Relaxed structures: MnP

In MnP, every P atom was replaced by B, As, Sb or Te. Each began in the structure of MnP, and the atoms and the lattice relaxed within its symmetry.

MnP (Pnma), spin-polarized, relaxed in r2SCAN (VASP) (doubtful):
{"group": "Pnma", "cell": {"a": 5.157, "b": 3.216, "c": 5.797}, "sites": [["Mn", "4c", 0.0034, 0.25, 0.805], ["P", "4c", 0.1871, 0.25, 0.4268]]}

MnB (Pnma), relaxed in PBEsol (VASP):
{"group": "Pnma", "cell": {"a": 4.608, "b": 2.548, "c": 5.602}, "sites": [["B", "4c", 0.136, 0.25, 0.4546], ["Mn", "4c", 0.0165, 0.25, 0.8235]]}

MnSb (Cmcm), spin-polarized, relaxed in PBEsol (VASP):
{"group": "Cmcm", "cell": {"a": 3.987, "b": 6.913, "c": 5.458}, "sites": [["Mn", "4b", 0, 0.5, 0], ["Sb", "4c", 0, 0.1668, 0.25]]}

MnAs (Pnma), held on the lattice of MnP, spin-polarized, relaxed in PBEsol (VASP):
{"group": "Pnma", "cell": {"a": 5.144, "b": 3.073, "c": 5.797}, "sites": [["As", "4c", 0.1884, 0.25, 0.4286], ["Mn", "4c", 0.0072, 0.25, 0.8084]]}
